Relaxed structures: ZnCN2

A uniaxial stress strained ZnCN2 along [1-100]. Positive strain is tensile. The atoms and the rest of the lattice relaxed, so that the only stress is the imposed one.

ZnCN2 (R-3m), relaxed in r2SCAN+rVV10 (VASP):
{"group": "R-3m", "cell": {"a": 3.222, "c": 14.026}, "sites": [["C", "3b", 0, 0, 0.5], ["N", "6c", 0, 0, 0.4124], ["Zn", "3a", 0, 0, 0]]}

ZnCN2 (R-3m), relaxed in vdW-DF2 (SIESTA):
{"group": "R-3m", "cell": {"a": 3.365, "c": 14.345}, "sites": [["C", "3a", 0, 0, 0], ["N", "6c", 0, 0, 0.0881], ["Zn", "3b", 0, 0, 0.5]]}

ZnCN2 (R-3m), -2% uniaxial strain along [1-100], relaxed in r2SCAN+rVV10 (VASP):
{"group": "C2/m", "cell": {"a": 5.468, "b": 3.247, "c": 5.023, "beta": 111.05}, "sites": [["C", "2c", 0, 0, 0.5], ["N", "4i", 0.0885, 0, 0.7619], ["Zn", "2b", 0, 0.5, 0]]}

ZnCN2 (R-3m), -2% uniaxial strain along [1-100], relaxed in rev-vdW-DF2 (VASP):
{"group": "C2/m", "cell": {"a": 5.518, "b": 3.274, "c": 5.051, "beta": 111.28}, "sites": [["C", "2c", 0, 0, 0.5], ["N", "4i", 0.0883, 0, 0.7621], ["Zn", "2b", 0, 0.5, 0]]}

ZnCN2 (R-3m), -2% uniaxial strain along [1-100], relaxed in vdW-DF2 (SIESTA):
{"group": "C2/m", "cell": {"a": 5.712, "b": 3.389, "c": 5.177, "beta": 112.2}, "sites": [["C", "2c", 0, 0, 0.5], ["N", "4i", 0.0874, 0, 0.7634], ["Zn", "2b", 0, 0.5, 0]]}

ZnCN2 (R-3m), -1% uniaxial strain along [1-100], relaxed in r2SCAN+rVV10 (VASP):
{"group": "C2/m", "cell": {"a": 5.524, "b": 3.234, "c": 5.028, "beta": 111.38}, "sites": [["C", "2c", 0, 0, 0.5], ["N", "4i", 0.0881, 0, 0.7623], ["Zn", "2b", 0, 0.5, 0]]}

ZnCN2 (R-3m), -1% uniaxial strain along [1-100], relaxed in rev-vdW-DF2 (VASP):
{"group": "C2/m", "cell": {"a": 5.574, "b": 3.261, "c": 5.053, "beta": 111.54}, "sites": [["C", "2c", 0, 0, 0.5], ["N", "4i", 0.088, 0, 0.7625], ["Zn", "2b", 0, 0.5, 0]]}

ZnCN2 (R-3m), -1% uniaxial strain along [1-100], relaxed in vdW-DF2 (SIESTA):
{"group": "C2/m", "cell": {"a": 5.77, "b": 3.377, "c": 5.176, "beta": 112.32}, "sites": [["C", "2c", 0, 0, 0.5], ["N", "4i", 0.0868, 0, 0.7638], ["Zn", "2b", 0, 0.5, 0]]}

ZnCN2 (R-3m), +1% uniaxial strain along [1-100], relaxed in r2SCAN+rVV10 (VASP):
{"group": "C2/m", "cell": {"a": 5.636, "b": 3.21, "c": 5.034, "beta": 111.93}, "sites": [["C", "2c", 0, 0, 0.5], ["N", "4i", 0.0872, 0, 0.7631], ["Zn", "2b", 0, 0.5, 0]]}

ZnCN2 (R-3m), +1% uniaxial strain along [1-100], relaxed in rev-vdW-DF2 (VASP):
{"group": "C2/m", "cell": {"a": 5.687, "b": 3.237, "c": 5.058, "beta": 112.04}, "sites": [["C", "2c", 0, 0, 0.5], ["N", "4i", 0.087, 0, 0.7632], ["Zn", "2b", 0, 0.5, 0]]}

ZnCN2 (R-3m), +1% uniaxial strain along [1-100], relaxed in vdW-DF2 (SIESTA):
{"group": "C2/m", "cell": {"a": 5.887, "b": 3.352, "c": 5.155, "beta": 112.1}, "sites": [["C", "2c", 0, 0, 0.5], ["N", "4i", 0.0884, 0, 0.7646], ["Zn", "2b", 0, 0.5, 0]]}

ZnCN2 (R-3m), +2% uniaxial strain along [1-100], relaxed in r2SCAN+rVV10 (VASP):
{"group": "C2/m", "cell": {"a": 5.692, "b": 3.199, "c": 5.039, "beta": 112.26}, "sites": [["C", "2c", 0, 0, 0.5], ["N", "4i", 0.0861, 0, 0.7635], ["Zn", "2b", 0, 0.5, 0]]}

ZnCN2 (R-3m), +2% uniaxial strain along [1-100], relaxed in rev-vdW-DF2 (VASP):
{"group": "C2/m", "cell": {"a": 5.743, "b": 3.226, "c": 5.061, "beta": 112.29}, "sites": [["C", "2c", 0, 0, 0.5], ["N", "4i", 0.0861, 0, 0.7636], ["Zn", "2b", 0, 0.5, 0]]}

ZnCN2 (R-3m), +2% uniaxial strain along [1-100], relaxed in vdW-DF2 (SIESTA):
{"group": "C2/m", "cell": {"a": 5.945, "b": 3.338, "c": 5.152, "beta": 112.12}, "sites": [["C", "2c", 0, 0, 0.5], ["N", "4i", 0.0873, 0, 0.7648], ["Zn", "2b", 0, 0.5, 0]]}

ZnCN2 (R-3m), +2% uniaxial strain along [1-100], other dimensions held, relaxed in r2SCAN+rVV10 (VASP):
{"group": "C2/m", "cell": {"a": 5.692, "b": 3.222, "c": 5.046, "beta": 112.09}, "sites": [["C", "2c", 0, 0, 0.5], ["N", "4i", 0.0866, 0, 0.763], ["Zn", "2b", 0, 0.5, 0]]}

ZnCN2 (R-3m), +2% uniaxial strain along [1-100], other dimensions held, relaxed in rev-vdW-DF2 (VASP):
{"group": "C2/m", "cell": {"a": 5.743, "b": 3.251, "c": 5.071, "beta": 112.18}, "sites": [["C", "2c", 0, 0, 0.5], ["N", "4i", 0.0864, 0, 0.7631], ["Zn", "2b", 0, 0.5, 0]]}

ZnCN2 (R-3m), +2% uniaxial strain along [1-100], other dimensions held, relaxed in vdW-DF2 (SIESTA):
{"group": "C2/m", "cell": {"a": 5.945, "b": 3.365, "c": 5.176, "beta": 112.51}, "sites": [["C", "2c", 0, 0, 0.5], ["N", "4i", 0.0858, 0, 0.7645], ["Zn", "2b", 0, 0.5, 0]]}
